Relaxed structures: GaAlSb2

Hydrostatic pressure was applied to GaAlSb2. The atoms and the lattice relaxed at each pressure.

GaAlSb2 (P-4m2), relaxed in PBEsol (VASP):
{"group": "P-4m2", "cell": {"a": 4.346, "c": 6.133}, "sites": [["Al", "1c", 0.5, 0.5, 0.5], ["Ga", "1a", 0, 0, 0], ["Sb", "2g", 0, 0.5, 0.2483]]}

GaAlSb2 (P-4m2), relaxed in PBEsol+D3(BJ) (GPAW):
{"group": "P-4m2", "cell": {"a": 4.296, "c": 6.062}, "sites": [["Al", "1c", 0.5, 0.5, 0.5], ["Ga", "1a", 0, 0, 0], ["Sb", "2g", 0, 0.5, 0.2489]]}

GaAlSb2 (P-4m2), at 2 GPa, relaxed in PBEsol (VASP):
{"group": "P-4m2", "cell": {"a": 4.296, "c": 6.062}, "sites": [["Al", "1c", 0.5, 0.5, 0.5], ["Ga", "1a", 0, 0, 0], ["Sb", "2g", 0, 0.5, 0.2482]]}

GaAlSb2 (P-4m2), at 2 GPa, relaxed in PBEsol+D3(BJ) (GPAW):
{"group": "P-4m2", "cell": {"a": 4.251, "c": 5.997}, "sites": [["Al", "1c", 0.5, 0.5, 0.5], ["Ga", "1a", 0, 0, 0], ["Sb", "2g", 0, 0.5, 0.2489]]}

GaAlSb2 (P-4m2), at 4 GPa, relaxed in PBEsol (VASP):
{"group": "P-4m2", "cell": {"a": 4.253, "c": 6.0}, "sites": [["Al", "1c", 0.5, 0.5, 0.5], ["Ga", "1a", 0, 0, 0], ["Sb", "2g", 0, 0.5, 0.2481]]}

GaAlSb2 (P-4m2), at 4 GPa, relaxed in PBEsol+D3(BJ) (GPAW):
{"group": "P-4m2", "cell": {"a": 4.211, "c": 5.941}, "sites": [["Al", "1c", 0.5, 0.5, 0.5], ["Ga", "1a", 0, 0, 0], ["Sb", "2g", 0, 0.5, 0.2489]]}

GaAlSb2 (P-4m2), at 6 GPa, relaxed in PBEsol (VASP):
{"group": "P-4m2", "cell": {"a": 4.215, "c": 5.947}, "sites": [["Al", "1c", 0.5, 0.5, 0.5], ["Ga", "1a", 0, 0, 0], ["Sb", "2g", 0, 0.5, 0.248]]}

GaAlSb2 (P-4m2), at 6 GPa, relaxed in PBEsol+D3(BJ) (GPAW):
{"group": "P-4m2", "cell": {"a": 4.177, "c": 5.89}, "sites": [["Al", "1c", 0.5, 0.5, 0.5], ["Ga", "1a", 0, 0, 0], ["Sb", "2g", 0, 0.5, 0.2489]]}
